Relaxed structures: RhPt5Cu4

In RhPt5Cu4, every Cu atom was replaced by Al, Ni, Ru or Ag. Each began in the structure of RhPt5Cu4, and the atoms and the lattice relaxed within its symmetry.

RhPt5Al4 (P4/mmm), unstable to distortion according to a learned potential, relaxed in PBEsol:
{"group": "P4/mmm", "cell": {"a": 2.829, "c": 17.794}, "sites": [["Al", "2g", 0, 0, 0.1997], ["Al", "2g", 0, 0, 0.4007], ["Pt", "1d", 0.5, 0.5, 0.5], ["Pt", "2h", 0.5, 0.5, 0.1093], ["Pt", "2h", 0.5, 0.5, 0.302], ["Rh", "1a", 0, 0, 0]]}

RhPt5Al4 (P4/mmm), unstable to distortion according to a learned potential, relaxed in HSE06:
{"group": "P4/mmm", "cell": {"a": 2.833, "c": 17.818}, "sites": [["Al", "2g", 0, 0, 0.1988], ["Al", "2g", 0, 0, 0.4005], ["Pt", "1d", 0.5, 0.5, 0.5], ["Pt", "2h", 0.5, 0.5, 0.1103], ["Pt", "2h", 0.5, 0.5, 0.3019], ["Rh", "1a", 0, 0, 0]]}

RhPt5Ni4 (P4/mmm), spin-polarized, relaxed in PBEsol:
{"group": "P4/mmm", "cell": {"a": 2.693, "c": 18.061}, "sites": [["Ni", "2g", 0, 0, 0.2055], ["Ni", "2g", 0, 0, 0.4017], ["Pt", "1d", 0.5, 0.5, 0.5], ["Pt", "2h", 0.5, 0.5, 0.1075], ["Pt", "2h", 0.5, 0.5, 0.3035], ["Rh", "1a", 0, 0, 0]]}

RhPt5Ni4 (P4/mmm), spin-polarized, relaxed in HSE06:
{"group": "P4/mmm", "cell": {"a": 2.732, "c": 18.487}, "sites": [["Ni", "2g", 0, 0, 0.2056], ["Ni", "2g", 0, 0, 0.4018], ["Pt", "1d", 0.5, 0.5, 0.5], ["Pt", "2h", 0.5, 0.5, 0.1064], ["Pt", "2h", 0.5, 0.5, 0.3038], ["Rh", "1a", 0, 0, 0]]}

RhPt5Ru4 (P4/mmm), relaxed in PBEsol:
{"group": "P4/mmm", "cell": {"a": 2.709, "c": 19.295}, "sites": [["Pt", "1d", 0.5, 0.5, 0.5], ["Pt", "2h", 0.5, 0.5, 0.1017], ["Pt", "2h", 0.5, 0.5, 0.3], ["Rh", "1a", 0, 0, 0], ["Ru", "2g", 0, 0, 0.1995], ["Ru", "2g", 0, 0, 0.4001]]}

RhPt5Ru4 (P4/mmm), relaxed in HSE06:
{"group": "P4/mmm", "cell": {"a": 2.706, "c": 19.329}, "sites": [["Pt", "1d", 0.5, 0.5, 0.5], ["Pt", "2h", 0.5, 0.5, 0.102], ["Pt", "2h", 0.5, 0.5, 0.2998], ["Rh", "1a", 0, 0, 0], ["Ru", "2g", 0, 0, 0.1988], ["Ru", "2g", 0, 0, 0.4004]]}

RhPt5Ag4 (P4/mmm), relaxed in PBEsol:
{"group": "P4/mmm", "cell": {"a": 2.747, "c": 20.46}, "sites": [["Ag", "2g", 0, 0, 0.1948], ["Ag", "2g", 0, 0, 0.3982], ["Pt", "1d", 0.5, 0.5, 0.5], ["Pt", "2h", 0.5, 0.5, 0.0913], ["Pt", "2h", 0.5, 0.5, 0.2964], ["Rh", "1a", 0, 0, 0]]}

RhPt5Ag4 (P4/mmm), relaxed in HSE06:
{"group": "P4/mmm", "cell": {"a": 2.763, "c": 20.771}, "sites": [["Ag", "2g", 0, 0, 0.1937], ["Ag", "2g", 0, 0, 0.3978], ["Pt", "1d", 0.5, 0.5, 0.5], ["Pt", "2h", 0.5, 0.5, 0.0896], ["Pt", "2h", 0.5, 0.5, 0.2956], ["Rh", "1a", 0, 0, 0]]}

RhPt5Ru4 (P4/mmm), held on the lattice of RhPt5Cu4, relaxed in r2SCAN:
{"group": "P4/mmm", "cell": {"a": 2.741, "c": 18.215}, "sites": [["Pt", "1d", 0.5, 0.5, 0.5], ["Pt", "2h", 0.5, 0.5, 0.1012], ["Pt", "2h", 0.5, 0.5, 0.2999], ["Rh", "1a", 0, 0, 0], ["Ru", "2g", 0, 0, 0.199], ["Ru", "2g", 0, 0, 0.4001]]}

RhPt5Ru4 (P4/mmm), held on the lattice of RhPt5Cu4, relaxed in PBEsol:
{"group": "P4/mmm", "cell": {"a": 2.726, "c": 18.112}, "sites": [["Pt", "1d", 0.5, 0.5, 0.5], ["Pt", "2h", 0.5, 0.5, 0.1011], ["Pt", "2h", 0.5, 0.5, 0.2999], ["Rh", "1a", 0, 0, 0], ["Ru", "2g", 0, 0, 0.1991], ["Ru", "2g", 0, 0, 0.4001]]}

RhPt5Ru4 (P4/mmm), held on the lattice of RhPt5Cu4, relaxed in HSE06:
{"group": "P4/mmm", "cell": {"a": 2.741, "c": 18.32}, "sites": [["Pt", "1d", 0.5, 0.5, 0.5], ["Pt", "2h", 0.5, 0.5, 0.1013], ["Pt", "2h", 0.5, 0.5, 0.2998], ["Rh", "1a", 0, 0, 0], ["Ru", "2g", 0, 0, 0.1983], ["Ru", "2g", 0, 0, 0.4002]]}
